Crystal record: VSTe (R-3m)

This crystal was modelled from TiSTe (C2/m) by replacing Ti by V.

Method
rev-vdW-DF2: plane-wave DFT (VASP), gave the structure
HSE06: hybrid DFT (VASP), at the rev-vdW-DF2 geometry
r2SCAN+rVV10: meta-GGA DFT (VASP), at the rev-vdW-DF2 geometry
OFR2: meta-GGA DFT (VASP), at the rev-vdW-DF2 geometry

Computing times, on virtual CPUs of a shared AMD EPYC server
Method | k-points | One run
rev-vdW-DF2 (VASP) | 12×12×12 | not given
r2SCAN+rVV10 (VASP) | 12×12×12 | not given
OFR2 (VASP) | 12×12×12 | not given
HSE06 (VASP) | 7×7×7 | not given
PBEsol+DMFT (w2dynamics) | 12×12×12 | 12 min on 8 CPUs
One run is the wall time to compute the 6-atom cell from scratch, at fixed geometry with those k-points, plus any analysis of its bands, orbitals and charges, which differs between methods. DMFT's k-points and times are for primitive cells, which can have fewer atoms, and one run covers its bands and all the iterations of its loop.

The formation energy's elemental references include the S8 molecule. OFR2 is an orbital-free form of r2SCAN, made for metals, which takes the density's Laplacian in place of the kinetic energy density. The density of states is a broadened average over interpolated bands, and can be 20% or more from the value at the Fermi level itself. The spins were started parallel, and another order may lie lower.

Structure
The crystal is trigonal, R-3m (No. 166, hexagonal axes), with a = 3.409 Å, c = 37.926 Å. Its sites are S 6c (0, 0, 0.3701); V 6c (0, 0, 0.0699); Te 6c (0, 0, 0.2136).

Properties
Formation energy (eV/atom): rev-vdW-DF2 gives −0.667
Spin moment per atom (μB): rev-vdW-DF2 gives 0.30, HSE06 gives 0.44, r2SCAN+rVV10 gives 0.45, OFR2 gives 0.40
Volume per atom (Å³): rev-vdW-DF2 gives 21.21
Density of states at E_F (states/eV per atom): rev-vdW-DF2 gives 0.60, r2SCAN+rVV10 gives 0.58, OFR2 gives 0.66

It has no band gap in rev-vdW-DF2, and the states at the Fermi level are mainly V d. r2SCAN-L in the program VASP has no result, as it failed a test of convergence. Dynamical mean-field theory (PBEsol+DMFT in w2dynamics; U = 4.9 eV and J = 0.64 eV on V d; a static U of 3 eV on S p and 2 eV on Te p) describes the paramagnet at 600 K. Such results depend on U and J, and some true Mott insulators stay metals. The paramagnet is a metal whose quasiparticles are damped, so its mass enhancement is rough. It has a mass enhancement of 1.9 and unscreened d moments of up to 0.9 μB.